Cu2Fe4V6O17 (Cm)

The starting structure is that of Cu2Al6B4O17 (Cm), with Al replaced by V, and B replaced by Fe.

Method
VASP relaxed the atoms and the lattice in PBE+U, with PBE PAW potentials (O, V_pv, Fe_pv, Cu), a 520 eV cutoff, Gaussian smearing of 0.05 eV, U = 3.25 eV on V d, U = 5.3 eV on Fe d and 4×4×4 k-points along the computed cell's own vectors. r2SCAN was run once at that geometry, with no U, from the same starting spins. The spins are collinear and spin–orbit coupling is left out, so no moment has an orbital part. An atom's moment is the part within a sphere round it, so the atoms' moments needn't add up to the cell's. In a test, such moments on V to Ni lay typically 0.2 to 0.4 μB from measured ordered moments. In a test, a search of spin orders like the one below ended with antiparallel spins for three in four known antiferromagnets, and with parallel ones for seven in eight ferromagnets.

Computing times, on virtual CPUs of a shared server
Method | k-points | Work | Runs | Total CPU time
PBE+U (VASP) | 4×4×4 | 1 cell of 29 atoms, relaxed | 16 | 47 h
r2SCAN (VASP) | 4×4×4 | 1 cell of 29 atoms, fixed geometry | 1 | 5.1 h
A total includes any relaxation, mostly from another method's geometry, and further runs for band edges, spin states, other properties or references, whose cells and meshes can differ.

The atoms moved far, or the cell changed much in shape, as it relaxed. So its bonds may not be those of the starting structure. The PBE+U formation energy is against the pure elements, each relaxed by the same method but with no U on V or Fe. It includes the fitted corrections of Wang et al. (2021) that the Materials Project uses: −0.687 eV for each O, −1.700 eV for each V and −2.256 eV for each Fe. In a test on known compounds, such values lay typically 0.05 eV per atom from measured enthalpies, and over 0.18 in one case of ten. It doesn't show whether the crystal is stable against other compounds.

Results
Property | Method and value
Net spin moment of the 29-atom cell | PBE+U gives 22.00 μB, r2SCAN gives 22.25 μB
Formation energy | PBE+U gives −1.926 eV/atom
Volume | PBE+U gives 14.61 Å³ per atom

In PBE+U the state given has parallel spins, and a gap at the computed k-points. Its spins started with sizes of 3 μB on V, 5 μB on Fe and 1 μB on Cu. The crystal was first relaxed from a start with parallel spins, and two other patterns of signs were then tried at that geometry. The first state is the one given. The nearest other had antiparallel spins that don't cancel, with a net moment of 4.00 μB for this cell, and lay 14 meV per atom of Fe or V above it. An order that wasn't tried may lie lower. The relaxation kept the symmetry of the atoms and their starting spins. Any distortions of under 0.02 Å were then averaged out.

Structure
The crystal is monoclinic (Cm). Its 29-atom cell in fractional coordinates:
a, b, c = 6.332, 8.434, 9.129 Å; α, β, γ = 83.08°, 110.29°, 112.05°
O 0.287 0.9347 0.6392
O 0.7334 0.0862 0.3806
O 0.342 0.6518 0.0323
O 0.634 0.3536 0.9145
O 0.2483 0.0991 0.3975
O 0.7766 0.9144 0.6388
O 0.1272 0.3556 0.8988
O 0.8462 0.6519 0.0404
O 0.699 0.1977 0.6403
O 0.8354 0.7947 0.3738
O 0.4903 0.6375 0.7945
O 0.0484 0.4055 0.1831
O 0.3331 0.7947 0.3738
O 0.139 0.1977 0.6403
O 0.5401 0.4055 0.1831
O 0.9417 0.6375 0.7945
O 0.9612 0.9921 0.9302
V 0.4872 0.9879 0.492
V 0.9928 0.9879 0.492
V 0.4871 0.4877 0.9844
V 0.9851 0.4877 0.9844
V 0.9607 0.1513 0.7701
V 0.8076 0.7797 0.8356
Fe 0.2702 0.7507 0.7897
Fe 0.7784 0.2924 0.2643
Fe 0.4888 0.7247 0.253
Fe 0.4697 0.2134 0.7259
Cu 0.9942 0.7391 0.2494
Cu 0.2772 0.2872 0.2672

Spin moments in μB, in the same order of atoms:
PBE+U: 0.03 0.00 0.04 0.00 −0.05 −0.02 −0.04 −0.02 −0.01 −0.07 −0.01 −0.06 −0.07 −0.01 −0.06 −0.01 −0.05 1.26 1.26 1.27 1.27 1.08 1.06 3.69 3.69 3.70 3.69 −0.15 −0.15
r2SCAN: 0.09 0.05 0.11 0.05 −0.04 −0.01 −0.04 −0.01 0.04 −0.04 0.03 −0.04 −0.04 0.04 −0.04 0.03 −0.05 1.28 1.28 1.33 1.33 1.08 1.02 3.60 3.53 3.56 3.60 −0.16 −0.16